Relaxed structures: In5AsSb4

Films of In5AsSb4 were cut with (010) or (100) faces. Each has the bulk's composition, and bare surfaces. Indices refer to the conventional cell of the ordered crystal (Imm2). On the cubic axes of the simpler crystal in which As and Sb aren't told apart, (010) is of the type {110} and (100) is of the type {110}. The in-plane lattice was held at the bulk's, and all atoms relaxed.

The (010) surface of In5AsSb4 (Imm2), 11.4 Å film, relaxed in r2SCAN:
10
Lattice="6.4485 0 0 0 4.5831 0 0 0 22.1346" pbc="T T F"
Sb 1.742 2.292 6.265
In 0.317 0 7.014
In 2.993 2.292 8.84
Sb 4.672 0 8.862
In 0.018 0 11.067
As 1.492 2.292 11.067
Sb 4.672 0 13.272
In 2.993 2.292 13.294
In 0.317 0 15.12
Sb 1.742 2.292 15.869

The (010) surface of In5AsSb4 (Imm2), 11.4 Å film, relaxed in PBEsol:
10
Lattice="6.4074 0 0 0 4.5634 0 0 0 22.1346" pbc="T T F"
Sb 1.74 2.282 6.288
In 0.326 0 7.055
Sb 4.633 0 8.876
In 2.967 2.282 8.854
In 0.016 0 11.067
As 1.476 2.282 11.067
Sb 4.633 0 13.259
In 2.967 2.282 13.281
In 0.326 0 15.079
Sb 1.74 2.282 15.847

The (100) surface of In5AsSb4 (Imm2), 9.1 Å film, relaxed in r2SCAN:
40
Lattice="6.4485 0 0 0 22.8831 0 0 0 19.8453" pbc="T T F"
Sb 1.613 2.242 6.129
Sb 1.559 6.963 6.13
Sb 1.559 15.92 6.13
Sb 1.613 20.641 6.129
As 1.58 11.442 6.429
In 2.864 4.619 7.008
In 2.864 18.264 7.008
In 3.035 0 7.096
In 2.887 9.268 7.091
In 2.887 13.615 7.091
In 0.127 2.18 8.558
In 0.166 6.864 8.613
In 0.166 16.019 8.613
In 0.127 20.703 8.558
As 5.024 0 8.823
Sb 4.988 4.539 8.841
In 0.304 11.442 8.753
Sb 4.988 18.344 8.841
Sb 5.007 9.194 8.924
Sb 5.007 13.689 8.924
Sb 1.783 2.248 10.921
Sb 1.783 20.635 10.921
Sb 1.764 6.903 11.004
As 1.799 11.442 11.023
Sb 1.764 15.98 11.004
In 3.528 0 11.092
In 3.39 4.577 11.232
In 3.39 18.306 11.232
In 3.351 9.262 11.287
In 3.351 13.621 11.287
In 6.259 11.442 12.75
In 6.111 2.174 12.754
In 6.088 6.822 12.837
In 6.088 16.061 12.837
In 6.111 20.709 12.754
As 4.804 0 13.417
Sb 4.784 4.479 13.715
Sb 4.837 9.199 13.717
Sb 4.837 13.684 13.717
Sb 4.784 18.405 13.715

The (100) surface of In5AsSb4 (Imm2), 9.1 Å film, relaxed in PBEsol:
40
Lattice="6.4074 0 0 0 22.7565 0 0 0 19.8453" pbc="T T F"
Sb 1.6 2.23 6.139
Sb 1.55 6.926 6.139
Sb 1.55 15.831 6.139
Sb 1.6 20.527 6.139
As 1.566 11.378 6.426
In 2.834 4.594 7.045
In 2.834 18.163 7.045
In 3.002 0 7.133
In 2.863 9.216 7.125
In 2.863 13.541 7.125
In 0.131 2.168 8.559
In 0.17 6.823 8.611
In 0.17 15.934 8.611
In 0.131 20.588 8.559
As 4.997 0 8.84
In 0.309 11.378 8.751
Sb 4.96 4.512 8.859
Sb 4.982 9.141 8.942
Sb 4.982 13.615 8.942
Sb 4.96 18.245 8.859
Sb 1.778 2.237 10.904
Sb 1.778 20.52 10.904
Sb 1.757 6.866 10.986
As 1.793 11.378 11.006
Sb 1.757 15.89 10.986
In 3.512 0 11.094
In 3.373 4.555 11.234
In 3.373 18.201 11.234
In 3.334 9.21 11.286
In 3.334 13.546 11.286
In 6.067 2.163 12.72
In 6.205 11.378 12.712
In 6.067 20.594 12.72
In 6.038 6.785 12.8
In 6.038 15.972 12.8
As 4.77 0 13.419
Sb 4.754 4.453 13.706
Sb 4.804 9.148 13.706
Sb 4.804 13.608 13.706
Sb 4.754 18.304 13.706
